Relaxed structures: CaRh2GaGe

One point defect at a time was put into CaRh2GaGe: Ca vacancy; Rh-on-Ge antisite; Rh vacancy. The perfect cell has 25 atoms. Its lattice was held, and the atoms relaxed.

CaRh2GaGe (I4mm), relaxed in r2SCAN+rVV10:
{"group": "I4mm", "cell": {"a": 4.174, "c": 10.197}, "sites": [["Ca", "2a", 0, 0, 0.0004], ["Ga", "2a", 0, 0, 0.3731], ["Ge", "2a", 0, 0, 0.6286], ["Rh", "4b", 0, 0.5, 0.2473]]}

A neutral Ca vacancy in CaRh2GaGe (I4mm), 25-atom cell, relaxed in r2SCAN:
{"group": "I4", "cell": {"a": 9.37, "c": 10.241}, "sites": [["Ca", "8c", 0.0999, 0.3017, 0.5005], ["Ga", "2a", 0, 0, 0.373], ["Ga", "8c", 0.0978, 0.2947, 0.8723], ["Ge", "2a", 0, 0, 0.6279], ["Ge", "8c", 0.0973, 0.296, 0.1301], ["Rh", "4b", 0, 0.5, 0.2479], ["Rh", "8c", 0.1004, 0.7992, 0.7424], ["Rh", "8c", 0.101, 0.7994, 0.2513]]}

A neutral Ca vacancy in CaRh2GaGe (I4mm), 25-atom cell, relaxed in PBEsol:
{"group": "I4", "cell": {"a": 9.301, "c": 10.209}, "sites": [["Ca", "8c", 0.0992, 0.3014, 0.5004], ["Ga", "2a", 0, 0, 0.3745], ["Ga", "8c", 0.097, 0.2939, 0.874], ["Ge", "2a", 0, 0, 0.6265], ["Ge", "8c", 0.0966, 0.2953, 0.1285], ["Rh", "4b", 0, 0.5, 0.2478], ["Rh", "8c", 0.1008, 0.7989, 0.7417], ["Rh", "8c", 0.1014, 0.7991, 0.2519]]}

A neutral Ca vacancy in CaRh2GaGe (I4mm), 25-atom cell, relaxed in r2SCAN+rVV10:
{"group": "I4", "cell": {"a": 9.334, "c": 10.197}, "sites": [["Ca", "8c", 0.0998, 0.3017, 0.5004], ["Ga", "2a", 0, 0, 0.3737], ["Ga", "8c", 0.0977, 0.2946, 0.8731], ["Ge", "2a", 0, 0, 0.6272], ["Ge", "8c", 0.0973, 0.2959, 0.1292], ["Rh", "4b", 0, 0.5, 0.248], ["Rh", "8c", 0.1004, 0.7992, 0.7425], ["Rh", "8c", 0.101, 0.7994, 0.2513]]}

A neutral Rh-on-Ge antisite in CaRh2GaGe (I4mm), 25-atom cell, relaxed in r2SCAN:
{"group": "I4", "cell": {"a": 9.37, "c": 10.241}, "sites": [["Ca", "2a", 0, 0, 0], ["Ca", "8c", 0.0992, 0.2942, 0.5045], ["Ga", "2a", 0, 0, 0.3636], ["Ga", "8c", 0.0992, 0.3001, 0.8747], ["Ge", "8c", 0.1041, 0.3036, 0.1327], ["Rh", "2a", 0, 0, 0.5922], ["Rh", "4b", 0, 0.5, 0.25], ["Rh", "8c", 0.0979, 0.806, 0.7516], ["Rh", "8c", 0.0997, 0.7971, 0.2433]]}

A neutral Rh-on-Ge antisite in CaRh2GaGe (I4mm), 25-atom cell, relaxed in PBEsol:
{"group": "I4", "cell": {"a": 9.301, "c": 10.209}, "sites": [["Ca", "2a", 0, 0, 0.9998], ["Ca", "8c", 0.099, 0.294, 0.5045], ["Ga", "2a", 0, 0, 0.3641], ["Ga", "8c", 0.0993, 0.3002, 0.8766], ["Ge", "8c", 0.1042, 0.3038, 0.1312], ["Rh", "2a", 0, 0, 0.593], ["Rh", "4b", 0, 0.5, 0.2501], ["Rh", "8c", 0.0977, 0.8065, 0.7511], ["Rh", "8c", 0.1, 0.7968, 0.2433]]}

A neutral Rh-on-Ge antisite in CaRh2GaGe (I4mm), 25-atom cell, relaxed in r2SCAN+rVV10:
{"group": "I4", "cell": {"a": 9.334, "c": 10.197}, "sites": [["Ca", "2a", 0, 0, 0.0002], ["Ca", "8c", 0.0993, 0.2943, 0.5042], ["Ga", "2a", 0, 0, 0.3634], ["Ga", "8c", 0.0992, 0.3002, 0.8756], ["Ge", "8c", 0.1042, 0.3038, 0.132], ["Rh", "2a", 0, 0, 0.5922], ["Rh", "4b", 0, 0.5, 0.2501], ["Rh", "8c", 0.0979, 0.8061, 0.7518], ["Rh", "8c", 0.0998, 0.7969, 0.2433]]}

A neutral Rh vacancy in CaRh2GaGe (I4mm), 25-atom cell, relaxed in r2SCAN:
24
Lattice="-2.0952 6.2855 5.1207 -6.2855 -2.0952 5.1207 2.0952 -6.2855 5.1207" pbc="T T T"
Rh -0.048 -2.096 2.511
Rh -2.095 0 2.531
Ga -0.058 -0.032 3.894
Ca -6.24 -2.087 5.116
Ca -2.091 -2.131 5.16
Ca -2.1 2.131 5.16
Ge 0.041 -4.243 6.361
Ge -4.231 4.243 6.361
Ge -4.19 -4.19 6.453
Ge -4.039 -0.01 6.658
Ge -0.151 0.01 6.658
Rh -2.047 -4.189 7.631
Rh 0.069 -2.163 7.609
Rh -4.26 2.163 7.609
Rh -4.27 -2.142 7.699
Rh -6.264 -0.045 7.664
Ga -2.077 -1.959 8.71
Ga -2.114 1.959 8.71
Ga -6.286 2.095 8.942
Ga -2.037 -6.253 9.014
Ca -4.19 -4.19 10.23
Ca -4.236 -0.008 10.237
Rh -4.212 -2.05 12.785
Rh -6.206 0.047 12.82

A neutral Rh vacancy in CaRh2GaGe (I4mm), 25-atom cell, relaxed in PBEsol:
24
Lattice="-2.0797 6.239 5.1044 -6.239 -2.0797 5.1044 2.0797 -6.239 5.1044" pbc="T T T"
Rh -0.053 -2.086 2.508
Rh -2.08 0 2.522
Ga -0.067 -0.031 3.912
Ca -6.182 -2.069 5.112
Ca -2.072 -2.128 5.131
Ca -2.088 2.128 5.131
Ge 0.042 -4.221 6.313
Ge -4.202 4.221 6.313
Ge -4.159 -4.159 6.422
Ge -3.97 -0.012 6.642
Ge -0.19 0.012 6.642
Rh -2.027 -4.153 7.612
Rh 0.077 -2.158 7.575
Rh -6.211 -0.047 7.633
Rh -4.236 2.158 7.575
Rh -4.249 -2.134 7.684
Ga -2.058 -1.904 8.677
Ga -2.101 1.904 8.677
Ga -6.239 2.08 8.929
Ga -2.012 -6.208 9.016
Ca -4.159 -4.159 10.195
Ca -4.217 -0.011 10.216
Rh -4.187 -2.033 12.737
Rh -6.149 0.054 12.788

A neutral Rh vacancy in CaRh2GaGe (I4mm), 25-atom cell, relaxed in r2SCAN+rVV10:
24
Lattice="-2.0872 6.2616 5.0986 -6.2616 -2.0872 5.0986 2.0872 -6.2616 5.0986" pbc="T T T"
Rh -0.05 -2.088 2.503
Rh -2.087 0 2.521
Ga -0.061 -0.031 3.891
Ca -6.213 -2.079 5.094
Ca -2.082 -2.126 5.136
Ca -2.092 2.126 5.136
Ge 0.041 -4.231 6.32
Ge -4.215 4.231 6.32
Ge -4.174 -4.174 6.42
Ge -4.011 -0.011 6.628
Ge -0.163 0.011 6.628
Rh -2.037 -4.173 7.601
Rh 0.07 -2.158 7.573
Rh -6.239 -0.046 7.629
Rh -4.245 2.158 7.573
Rh -4.257 -2.136 7.67
Ga -2.068 -1.94 8.674
Ga -2.107 1.94 8.674
Ga -6.262 2.087 8.908
Ga -2.026 -6.23 8.99
Ca -4.174 -4.174 10.185
Ca -4.223 -0.008 10.192
Rh -4.197 -2.041 12.727
Rh -6.179 0.048 12.769
